Orthorhombic NaLi4VO4 from first principles

The starting structure is that of Na5InO4 (Pmmn), with In replaced by V, and the Na on one of its sites replaced by Li.

Method
VASP relaxed the atoms and the lattice in PBE+U, with PBE PAW potentials (Li_sv, O, Na_pv, V_pv), a 520 eV cutoff, Gaussian smearing of 0.05 eV, U = 3.25 eV on V d and 4×3×5 k-points along the computed cell's own vectors. r2SCAN was run once at that geometry, with no U, from the same starting spins. The spins are collinear and spin–orbit coupling is left out, so no moment has an orbital part. An atom's moment is the part within a sphere round it, so the atoms' moments needn't add up to the cell's. In a test, such moments on V to Ni lay typically 0.2 to 0.4 μB from measured ordered moments. In a test, a search of spin orders like the one below ended with antiparallel spins for three in four known antiferromagnets, and with parallel ones for seven in eight ferromagnets.

Computing times, on virtual CPUs of a shared server
Method | k-points | Work | Runs | Total CPU time
PBE+U (VASP) | 4×3×5 | 1 cell of 20 atoms, relaxed | 3 | 25 min
r2SCAN (VASP) | 4×3×5 | 1 cell of 20 atoms, fixed geometry | 1 | 17 min
A total includes any relaxation, mostly from another method's geometry, and further runs for band edges, spin states, other properties or references, whose cells and meshes can differ.

A machine-learned potential finds that the relaxed structure, once disturbed, distorts and gains about 7 meV per atom or more. The PBE+U formation energy is against the pure elements, each relaxed by the same method but with no U on V. It includes the fitted corrections of Wang et al. (2021) that the Materials Project uses: −0.687 eV for each O and −1.700 eV for each V. In a test on known compounds, such values lay typically 0.05 eV per atom from measured enthalpies, and over 0.18 in one case of ten. It doesn't show whether the crystal is stable against other compounds.

Structure
The crystal is orthorhombic, Pmmn (No. 59, origin choice 1), with a = 6.580 Å, b = 7.239 Å, c = 4.793 Å. These and the sites are of the conventional cell, and the computed one has 20 atoms.

Element | Site | Position | Spin moment in PBE+U (μB) | Spin moment in r2SCAN (μB)
Li | 8g | 0.2571, 0.3126, 0.2405 | 0.00 | 0.00
O | 4e | 0, 0.2269, 0.0287 | 0.01 | 0.01
O | 4f | 0.2356, 0, 0.4854 | 0.01 | 0.02
Na | 2b | 1/2, 0, 0.2064 | 0.00 | 0.00
V | 2a | 0, 0, 0.2540 | 1.85 | 1.79

Results
Property | Method and value
Net spin moment of the 20-atom cell | PBE+U gives 4.00 μB, r2SCAN gives 4.00 μB
Formation energy | PBE+U gives −2.084 eV/atom
Volume | PBE+U gives 11.41 Å³ per atom

In PBE+U the state given has parallel spins, and a gap at the computed k-points. Its spins started with sizes of 3 μB on V. The crystal was first relaxed from a start with parallel spins, and one other pattern of signs was then tried at that geometry. The first state is the one given. The other had antiparallel spins that cancel, and lay within 1 meV per atom of V of it, above or below. So small a difference leaves the true order open. The relaxation kept the symmetry of the atoms and their starting spins. Any distortions of under 0.02 Å were then averaged out.